Monoclinic HfFe5Sn2Ge2 from first principles

HfFe5Sn2Ge2 was derived from MnFe5Sn2Ge2 (Cm; itself made from Fe3Sn2 by substitution) by replacing Mn by Hf.

Method
We optimised the atoms and lattice with plane-wave PBE, keeping the symmetry. We then ran r2SCAN on the result. For comparison we relaxed it with the machine-learned potential MACE-MPA-0.

Computing times, on virtual CPUs of a shared Intel Xeon (Granite Rapids) server
Method | k-points | One run
PBE | 8×8×5 | 91 s on 16 CPUs
r2SCAN | 8×8×5 | 4.4 min on 6 CPUs
MACE-MPA-0 | n/a | under 1 s on 1 CPU
One run is the wall time to compute the 10-atom cell from scratch, at fixed geometry with those k-points, plus any analysis of its bands, orbitals and charges, which differs between methods.

The spins were started parallel, and another order may lie lower.

Structure
The crystal is monoclinic (Cm). Its primitive cell in JSON:
{"lattice_angstrom": [[4.5579, -2.689, 0.1022], [4.5579, 2.689, 0.1022], [-2.8518, 0.0, 6.5773]], "species": ["Hf", "Fe", "Fe", "Fe", "Fe", "Fe", "Ge", "Ge", "Sn", "Sn"], "fractional": [[0.3927, 0.3927, 0.6582], [0.1173, 0.5973, 0.3223], [0.5973, 0.1173, 0.3223], [0.6078, 0.6078, 0.3664], [0.8984, 0.3926, 0.6774], [0.3926, 0.8984, 0.6774], [0.8917, 0.8917, 0.6448], [0.337, 0.337, 0.0129], [0.0915, 0.0915, 0.302], [0.6737, 0.6737, 0.0164]]}

Properties
Method | Formation energy (eV/atom) | Spin moment per atom (μB) | Volume per atom (Å³) | Bulk modulus (GPa)
PBE | −0.026 | 0.84 | 16.28 | n/a
MACE-MPA-0 | −0.051 | n/a | 16.18 | 83
r2SCAN | n/a | 1.14 | n/a | n/a

It has no band gap in PBE, and the states at the Fermi level are mainly Fe d.

Stability
At 0 K, MACE-MPA-0 finds no imaginary vibration in a supercell of 80 atoms.